Relaxed structures: Ba2Zn2SiSn

Films of Ba2Zn2SiSn with (11-20) faces were cut to different thicknesses. Each has the bulk's composition, and bare surfaces. The in-plane lattice was held at the bulk's, and all atoms relaxed.

Ba2Zn2SiSn (P-6m2), relaxed in PBEsol:
{"group": "P-6m2", "cell": {"a": 4.483, "c": 9.738}, "sites": [["Ba", "2g", 0, 0, 0.2386], ["Si", "1e", "2/3", "1/3", 0], ["Sn", "1d", "1/3", "2/3", 0.5], ["Zn", "1c", "1/3", "2/3", 0], ["Zn", "1f", "2/3", "1/3", 0.5]]}

The (11-20) surface of Ba2Zn2SiSn (P-6m2), 4.5 Å film, relaxed in r2SCAN:
12
Lattice="9.9484 0 0 0 7.8376 0 0 0 15.2417" pbc="T T F"
Sn 4.974 1.34 6.265
Ba 2.426 4.007 6.396
Ba 7.523 4.007 6.396
Zn 0 0.976 6.805
Si 0 6.471 6.774
Zn 4.974 6.711 6.886
Zn 4.974 2.792 8.356
Zn 0 4.895 8.437
Si 0 2.552 8.467
Ba 2.426 0.088 8.845
Ba 7.523 0.088 8.845
Sn 4.974 5.259 8.977

The (11-20) surface of Ba2Zn2SiSn (P-6m2), 4.5 Å film, relaxed in PBEsol:
12
Lattice="9.7383 0 0 0 7.7654 0 0 0 15.2417" pbc="T T F"
Sn 4.869 1.325 6.257
Ba 2.371 3.972 6.425
Ba 7.367 3.972 6.425
Zn 0 0.991 6.759
Si 0 6.412 6.778
Zn 4.869 6.625 6.867
Zn 4.869 2.743 8.374
Si 0 2.529 8.464
Zn 0 4.874 8.483
Ba 2.371 0.089 8.816
Ba 7.367 0.089 8.816
Sn 4.869 5.207 8.984

The (11-20) surface of Ba2Zn2SiSn (P-6m2), 6.7 Å film, relaxed in r2SCAN:
18
Lattice="9.9484 0 0 0 7.8376 0 0 0 17.4833" pbc="T T F"
Sn 4.974 1.577 6.187
Ba 2.339 3.982 6.402
Ba 7.61 3.982 6.402
Si 0 6.378 6.558
Zn 4.974 6.881 6.631
Zn 0 0.849 7.072
Zn 4.974 2.395 8.742
Si 0 2.702 8.742
Sn 4.974 5.069 8.742
Zn 0 5.329 8.742
Ba 2.576 7.79 8.742
Ba 7.372 7.79 8.742
Zn 0 0.849 10.412
Si 0 6.378 10.925
Zn 4.974 6.881 10.853
Ba 2.339 3.982 11.081
Ba 7.61 3.982 11.081
Sn 4.974 1.577 11.297

The (11-20) surface of Ba2Zn2SiSn (P-6m2), 6.7 Å film, relaxed in PBEsol:
18
Lattice="9.7383 0 0 0 7.7654 0 0 0 17.4833" pbc="T T F"
Sn 4.869 1.552 6.196
Ba 2.287 3.944 6.427
Ba 7.451 3.944 6.427
Si 0 6.349 6.601
Zn 4.869 6.76 6.602
Zn 0 0.917 7.056
Zn 4.869 2.353 8.742
Si 0 2.719 8.742
Sn 4.869 4.996 8.742
Zn 0 5.244 8.742
Ba 2.519 7.704 8.742
Ba 7.22 7.704 8.742
Zn 0 0.917 10.427
Si 0 6.349 10.882
Zn 4.869 6.76 10.881
Ba 2.287 3.944 11.057
Ba 7.451 3.944 11.057
Sn 4.869 1.552 11.288

The (11-20) surface of Ba2Zn2SiSn (P-6m2), 9.0 Å film, relaxed in r2SCAN:
24
Lattice="9.9484 0 0 0 7.8376 0 0 0 19.725" pbc="T T F"
Sn 4.974 1.563 6.186
Ba 2.328 3.984 6.37
Ba 7.621 3.984 6.37
Zn 4.974 6.91 6.662
Si 0 6.391 6.768
Zn 0 0.914 7.048
Zn 4.974 2.486 8.646
Sn 4.974 5.143 8.602
Si 0 2.664 8.69
Ba 2.498 7.802 8.821
Ba 7.45 7.802 8.821
Zn 0 5.22 8.867
Zn 0 1.301 10.858
Ba 2.498 3.883 10.904
Ba 7.45 3.883 10.904
Si 0 6.582 11.035
Sn 4.974 1.225 11.123
Zn 4.974 6.405 11.079
Zn 0 4.832 12.677
Si 0 2.472 12.957
Zn 4.974 2.991 13.063
Ba 2.328 0.065 13.355
Ba 7.621 0.065 13.355
Sn 4.974 5.482 13.539

The (11-20) surface of Ba2Zn2SiSn (P-6m2), 9.0 Å film, relaxed in PBEsol:
24
Lattice="9.7383 0 0 0 7.7654 0 0 0 19.725" pbc="T T F"
Sn 4.869 1.559 6.201
Ba 2.269 3.944 6.422
Ba 7.469 3.944 6.422
Zn 4.869 6.832 6.661
Si 0 6.33 6.802
Zn 0 0.929 7.052
Sn 4.869 5.083 8.606
Zn 4.869 2.447 8.667
Si 0 2.658 8.708
Ba 2.449 7.728 8.835
Ba 7.29 7.728 8.835
Zn 0 5.175 8.898
Zn 0 1.292 10.827
Ba 2.449 3.845 10.89
Ba 7.29 3.845 10.89
Si 0 6.541 11.017
Sn 4.869 1.2 11.119
Zn 4.869 6.33 11.058
Zn 0 4.812 12.673
Si 0 2.447 12.923
Zn 4.869 2.95 13.064
Ba 2.269 0.061 13.303
Ba 7.469 0.061 13.303
Sn 4.869 5.442 13.524
